Relaxed structures: In3GaP3Sb

In In3GaP3Sb, every P atom was replaced by N or As. Each began in the structure of In3GaP3Sb, and the atoms and the lattice relaxed within its symmetry.

In3GaAs3Sb (Pmm2), relaxed in PBEsol (Quantum ESPRESSO):
{"group": "Pmm2", "cell": {"a": 4.299, "b": 8.644, "c": 6.063}, "sites": [["As", "1c", 0.5, 0, 0.222], ["As", "2g", 0, 0.2309, 0.7606], ["Ga", "1a", 0, 0, 0.0043], ["In", "1b", 0, 0.5, 0.975], ["In", "2h", 0.5, 0.2283, 0.5076], ["Sb", "1d", 0.5, 0.5, 0.2622]]}

In3GaAs3Sb (Pmm2), held on the lattice of In3GaP3Sb, relaxed in PBEsol (Quantum ESPRESSO):
{"group": "Pmm2", "cell": {"a": 4.17, "b": 8.414, "c": 5.895}, "sites": [["As", "1c", 0.5, 0, 0.2197], ["As", "2g", 0, 0.2299, 0.7619], ["Ga", "1a", 0, 0, 0.0065], ["In", "1b", 0, 0.5, 0.9712], ["In", "2h", 0.5, 0.2275, 0.5076], ["Sb", "1d", 0.5, 0.5, 0.2636]]}
